Computed properties of CaCdSnH2 (P3m1)

CaCdSnH2 was built from SrCdSnH2 (P3m1; itself made from SrAl2H2 by substitution) by replacing Sr by Ca.

Structure relaxed by PBEsol in a DFT program. Relaxed separately: the machine-learned potential MACE-MPA-0.

Computing times, on virtual CPUs of a shared Intel Xeon (Granite Rapids) server
Method | k-points | One run
PBEsol | 9×9×8 | 17 s on 1 CPU
HSEsol | 5×5×5 | 2.4 min on 1 CPU
MACE-MPA-0 | n/a | under 1 s on 1 CPU
One run is the wall time to compute the 5-atom cell from scratch, at fixed geometry with those k-points, plus any analysis of its bands, orbitals and charges, which differs between methods.

A machine-learned potential finds that this structure, once disturbed, distorts and gains at least 21 meV per atom.

{"space_group": "P3m1 (No. 156)", "abc_angstrom": [4.678, 4.678, 4.546], "angles": [90, 90, 120], "sites": [["H", "1b", 0.3333, 0.6667, 0.9577], ["H", "1c", 0.6667, 0.3333, 0.0377], ["Ca", "1a", 0, 0, 0.0067], ["Cd", "1c", 0.6667, 0.3333, 0.4467], ["Sn", "1b", 0.3333, 0.6667, 0.5512]]}

Ca has 6 H at 2.70 to 2.71 Å.

At 0 K, PBEsol finds no imaginary vibration at the zone centre, though MACE-MPA-0 finds it unstable, with imaginary vibration at the zone centre (down to 44i cm⁻¹).

Property | PBEsol | MACE-MPA-0
Formation energy (eV/atom) | −0.238 | −0.221
Volume per atom (Å³) | 17.23 | 18.04
Bulk modulus (GPa) | 44 | n/a
Shear modulus (GPa) | 19 | n/a
Highest TO phonon at Γ (cm⁻¹) | 1279 | 1256

It has no band gap in PBEsol.